Crystal record: CdHgZn3S5 (Imm2)

CdHgZn3S5 was modelled from CdHgZn3Se5 (Imm2; itself made from CdZn4Se5 by substitution) by replacing Se by S.

The geometry is from r2SCAN (our DFT code, 500 eV cutoff) under symmetry constraints. Single-point runs followed with the hybrid HSE06 (our DFT code).

Computing times, on virtual CPUs of a shared AMD EPYC server
Method | k-points | One run
r2SCAN (our DFT code) | 6×6×6 | 1.9 min on 1 CPU
HSE06 (our DFT code) | 4×4×4 | 98 s on 2 CPUs
DD-RSH-CAM (our DFT code) | 4×4×4 | 1.9 min on 2 CPUs
One run is the wall time to compute the 10-atom cell from scratch, at fixed geometry with those k-points, plus any analysis of its bands, orbitals and charges, which differs between methods. One run of DD-RSH-CAM (our DFT code) leaves out the run for its permittivity.

Spin-orbit coupling is left out of the properties listed below, though the crystal holds Hg. The formation energy's elemental references include the S8 molecule. For the thermal conductivity, force constants were fitted to randomly displaced supercells, with k-meshes of their own, for the phonons' Boltzmann equation with three-phonon, four-phonon and isotope scattering. The crystal is perfect, ordered and at its 0 K volume, and conduction and scattering by electrons are left out. With r2SCAN or PBEsol, half of about 90 measured crystals came within a fifth and nine in ten within a factor of 2, not counting the softest and most anharmonic, for which no value is given. Heat that tunnels between modes is added, by Wigner's formula. A random alloy can conduct several times less than an ordered one, and tens of times less if its masses differ widely. A learned potential lacks long-range dipole forces, and is typically 10 to 25% from DFT.

The crystal is orthorhombic, Imm2 (No. 44), with a = 3.926 Å, b = 3.926 Å, c = 28.335 Å. Its sites are Zn 2a (0, 0, 0.0994), 2a (0, 0, 0.3046), 2a (0, 0, 0.8962); S 2b (0, 1/2, 0.2594), 2b (1/2, 0, 0.3504), 2b (0, 1/2, 0.4417), 2b (0, 1/2, 0.0538), 2b (1/2, 0, 0.1446); Cd 2a (0, 0, 0.4978); Hg 2a (0, 0, 0.7020).

Band gap (eV): r2SCAN gives 1.52, HSE06 gives 2.16
Formation energy (eV/atom): r2SCAN gives −0.792
Volume per atom (Å³): r2SCAN gives 21.84
Mean lattice thermal conductivity at 300 K (W/(m K)): r2SCAN gives 2.96

In r2SCAN the gap is direct; the valence edge is mainly S p; the conduction edge is mainly S s, Zn s and Hg s. vdW-DF3-opt1 typically makes a semiconductor's gap 1.2 eV too narrow. VdW-DF3-opt1 in the program Quantum ESPRESSO disagrees on the band gap, giving 0.92 eV. The machine-learned potential PET-OMAD-S disagrees on the mean lattice thermal conductivity at 300 K, giving 3.75 W/(m K).

At 0 K, r2SCAN finds no imaginary vibration at the zone centre.